Computed properties of KLi2SbSe3S (Cm)

This crystal was modelled from KLi2SbSe4 (I-42m) by replacing 25% of the Se by S in an ordered pattern.

r2SCAN: meta-GGA DFT (our DFT code), gave the structure
HSE06: hybrid DFT (VASP), at the r2SCAN geometry
PBEsol: plane-wave DFT (our DFT code), relaxed for itself

Computing times, on virtual CPUs of a shared AMD EPYC server
Method | k-points | One run
r2SCAN (our DFT code) | 5×5×5 | 89 s on 1 CPU
PBEsol (our DFT code) | 5×5×5 | 46 s on 1 CPU
HSE06 (VASP) | 3×3×3 | not given
One run is the wall time to compute the 8-atom cell from scratch, at fixed geometry with those k-points, plus any analysis of its bands, orbitals and charges, which differs between methods.

Spin-orbit coupling is left out of the properties listed below, though the crystal holds Sb. The formation energy's elemental references include the S8 molecule.

data_KLi2SbSe3S
_symmetry_space_group_name_H-M 'Cm'
_symmetry_Int_Tables_number 8
_cell_length_a 8.781
_cell_length_b 9.898
_cell_length_c 6.53
_cell_angle_alpha 90
_cell_angle_beta 131.23
_cell_angle_gamma 90
loop_
_atom_site_label
_atom_site_fract_x
_atom_site_fract_y
_atom_site_fract_z
Li1 0.4934 0.2406 0.5012
K1 0.0123 0 0.0141
S1 0.4616 0 0.5994
Se1 0.3379 0.2053 0.9951
Se2 0.8648 0 0.4029
Sb1 0.4988 0 0.991

Property | Method and value
Band gap (eV) | r2SCAN gives 1.80, HSE06 gives 2.42, PBEsol gives 1.26
Formation energy (eV/atom) | r2SCAN gives −0.978, PBEsol gives −0.807
Volume per atom (Å³) | r2SCAN gives 26.68, PBEsol gives 25.76
Mean static permittivity | r2SCAN gives 7.9
Bulk modulus (GPa) | PBEsol gives 24
Harmonic-mean electron mass (m_e) | r2SCAN gives 0.596, PBEsol gives 0.519

In r2SCAN the gap is direct; the valence edge is mainly Se p; the conduction edge is mainly Se p and Sb s.

At 0 K, r2SCAN finds no imaginary vibration at the zone centre.